Relaxed structures: Zn3In2S6

In Zn3In2S6, every S atom was replaced by O or Te. Each began in the structure of Zn3In2S6, and the atoms and the lattice relaxed within its symmetry.

Zn3In2O6 (P3m1), relaxed in PBE+D3(BJ) (GPAW):
{"group": "P3m1", "cell": {"a": 3.423, "c": 14.049}, "sites": [["In", "1a", 0, 0, 0.4212], ["In", "1c", "2/3", "1/3", 0.0099], ["O", "1b", "1/3", "2/3", 0.0056], ["O", "1b", "1/3", "2/3", 0.3462], ["O", "1b", "1/3", "2/3", 0.6728], ["O", "1c", "2/3", "1/3", 0.1654], ["O", "1c", "2/3", "1/3", 0.4943], ["O", "1c", "2/3", "1/3", 0.8522], ["Zn", "1b", "1/3", "2/3", 0.2069], ["Zn", "1b", "1/3", "2/3", 0.8142], ["Zn", "1c", "2/3", "1/3", 0.6356]]}
